Relaxed structures: K3MoBr6

In K3MoBr6, every Br atom was replaced by F or I. Each began in the structure of K3MoBr6, and the atoms and the lattice relaxed within its symmetry.

K3MoBr6 (Fm-3m), spin-polarized, unstable to distortion according to a learned potential, relaxed in r2SCAN (our DFT code):
{"group": "Fm-3m", "cell": {"a": 11.292}, "sites": [["Br", "24e", 0, 0, 0.2296], ["K", "4b", 0, 0, 0.5], ["K", "8c", 0.25, 0.25, 0.25], ["Mo", "4a", 0, 0, 0]]}

K3MoBr6 (Fm-3m), spin-polarized, unstable to distortion according to a learned potential, relaxed in PBE (Quantum ESPRESSO):
{"group": "Fm-3m", "cell": {"a": 11.411}, "sites": [["Br", "24e", 0, 0, 0.2278], ["K", "4b", 0, 0, 0.5], ["K", "8c", 0.25, 0.25, 0.25], ["Mo", "4a", 0, 0, 0]]}

K3MoF6 (Fm-3m), spin-polarized, unstable to distortion according to a learned potential, relaxed in r2SCAN (our DFT code):
{"group": "Fm-3m", "cell": {"a": 8.999}, "sites": [["F", "24e", 0, 0, 0.2271], ["K", "4b", 0, 0, 0.5], ["K", "8c", 0.25, 0.25, 0.25], ["Mo", "4a", 0, 0, 0]]}

K3MoF6 (Fm-3m), spin-polarized, unstable to distortion according to a learned potential, relaxed in PBE (Quantum ESPRESSO):
{"group": "Fm-3m", "cell": {"a": 9.124}, "sites": [["F", "24e", 0, 0, 0.2257], ["K", "4b", 0, 0, 0.5], ["K", "8c", 0.25, 0.25, 0.25], ["Mo", "4a", 0, 0, 0]]}

K3MoI6 (Fm-3m), spin-polarized, unstable to distortion according to a learned potential, relaxed in r2SCAN (our DFT code):
{"group": "Fm-3m", "cell": {"a": 12.193}, "sites": [["I", "24e", 0, 0, 0.2302], ["K", "4b", 0, 0, 0.5], ["K", "8c", 0.25, 0.25, 0.25], ["Mo", "4a", 0, 0, 0]]}

K3MoI6 (Fm-3m), spin-polarized, unstable to distortion according to a learned potential, relaxed in PBE (Quantum ESPRESSO):
{"group": "Fm-3m", "cell": {"a": 12.291}, "sites": [["I", "24e", 0, 0, 0.2285], ["K", "4b", 0, 0, 0.5], ["K", "8c", 0.25, 0.25, 0.25], ["Mo", "4a", 0, 0, 0]]}

K3MoI6 (Fm-3m), held on the lattice of K3MoBr6, spin-polarized, relaxed in r2SCAN (our DFT code):
{"group": "Fm-3m", "cell": {"a": 11.292}, "sites": [["I", "24e", 0, 0, 0.2383], ["K", "4b", 0, 0, 0.5], ["K", "8c", 0.25, 0.25, 0.25], ["Mo", "4a", 0, 0, 0]]}

K3MoI6 (Fm-3m), held on the lattice of K3MoBr6, spin-polarized, relaxed in PBE (Quantum ESPRESSO):
{"group": "Fm-3m", "cell": {"a": 11.411}, "sites": [["I", "24e", 0, 0, 0.2372], ["K", "4b", 0, 0, 0.5], ["K", "8c", 0.25, 0.25, 0.25], ["Mo", "4a", 0, 0, 0]]}
